Relaxed structures: HfSbS4

In HfSbS4, every S atom was replaced by O or Te. Each began in the structure of HfSbS4, and the atoms and the lattice relaxed within its symmetry.

HfSbS4 (C2/m), relaxed in r2SCAN+D3(BJ) (VASP):
{"group": "C2/m", "cell": {"a": 13.406, "b": 3.649, "c": 6.459, "beta": 118.79}, "sites": [["Hf", "2a", 0, 0, 0], ["S", "4i", 0.1212, 0.5, 0.2849], ["S", "4i", 0.1248, 0, 0.803], ["Sb", "2d", 0, 0.5, 0.5]]}

HfSbS4 (C2/m), relaxed in vdW-DF2 (VASP):
{"group": "C2/m", "cell": {"a": 13.796, "b": 3.802, "c": 6.7, "beta": 118.61}, "sites": [["Hf", "2a", 0, 0, 0], ["S", "4i", 0.1199, 0.5, 0.9605], ["S", "4i", 0.1245, 0, 0.4398], ["Sb", "2d", 0, 0.5, 0.5]]}

HfSbO4 (C2/m), unstable to distortion according to a learned potential, relaxed in vdW-DF2 (VASP):
{"group": "C2/m", "cell": {"a": 11.007, "b": 3.363, "c": 5.851, "beta": 121.56}, "sites": [["Hf", "2a", 0, 0, 0], ["O", "4i", 0.1036, 0.5, 0.9433], ["O", "4i", 0.1061, 0, 0.4305], ["Sb", "2d", 0, 0.5, 0.5]]}

HfSbTe4 (C2/m), relaxed in vdW-DF2 (VASP):
{"group": "C2/m", "cell": {"a": 15.439, "b": 4.194, "c": 7.774, "beta": 118.89}, "sites": [["Hf", "2a", 0, 0, 0], ["Sb", "2d", 0, 0.5, 0.5], ["Te", "4i", 0.1272, 0.5, 0.2793], ["Te", "4i", 0.1331, 0, 0.8222]]}
